MnRuCo2Pb2 (P-3m1)

This crystal was modelled from MnRuCo2Ge2 (P-3m1; itself made from MnCoGe by substitution) by replacing Ge by Pb.

We optimised the atoms and lattice with plane-wave PBE in GPAW, keeping the symmetry. For comparison we relaxed it with the machine-learned potential PET-OMat-S.

Computing times, on virtual CPUs of a shared server
Method | k-points | One run
PBE (GPAW) | 10×10×7 | 2.2 min on 8 CPUs
PET-OMat-S | n/a | under 1 s on 1 CPU
One run is the wall time to compute the 6-atom cell from scratch, at fixed geometry with those k-points, plus any analysis of its bands, orbitals and charges, which differs between methods.

The density of states is a broadened average over interpolated bands, and can be 20% or more from the value at the Fermi level itself. The formation energy's elemental references include antiferromagnetic fcc Mn. The spins were started parallel, and another order may lie lower.

Property | Method and value
Formation energy (eV/atom) | PBE gives 0.374, PET-OMat-S gives 0.377
Spin moment per atom (μB) | PBE gives 0.93
Volume per atom (Å³) | PBE gives 15.94, PET-OMat-S gives 15.85
Bulk modulus (GPa) | PET-OMat-S gives 128
Density of states at E_F (states/eV per atom) | PBE gives 0.55

It has no band gap in PBE, and the states at the Fermi level are mainly Co d and Ru d.

At 0 K, PET-OMat-S finds no imaginary vibration in a supercell of 48 atoms. In PBE it is unstable against its elements.

The crystal is trigonal (P-3m1). Its primitive cell in extended XYZ format, in Å:
6
Lattice="4.3956 0 0 -2.1978 3.8067 0 0 0 5.7147" pbc="T T T"
Mn 0 0 0
Co 0 2.538 4.777
Co 2.198 1.269 0.938
Pb 2.198 1.269 4.023
Pb 0 2.538 1.692
Ru 0 0 2.857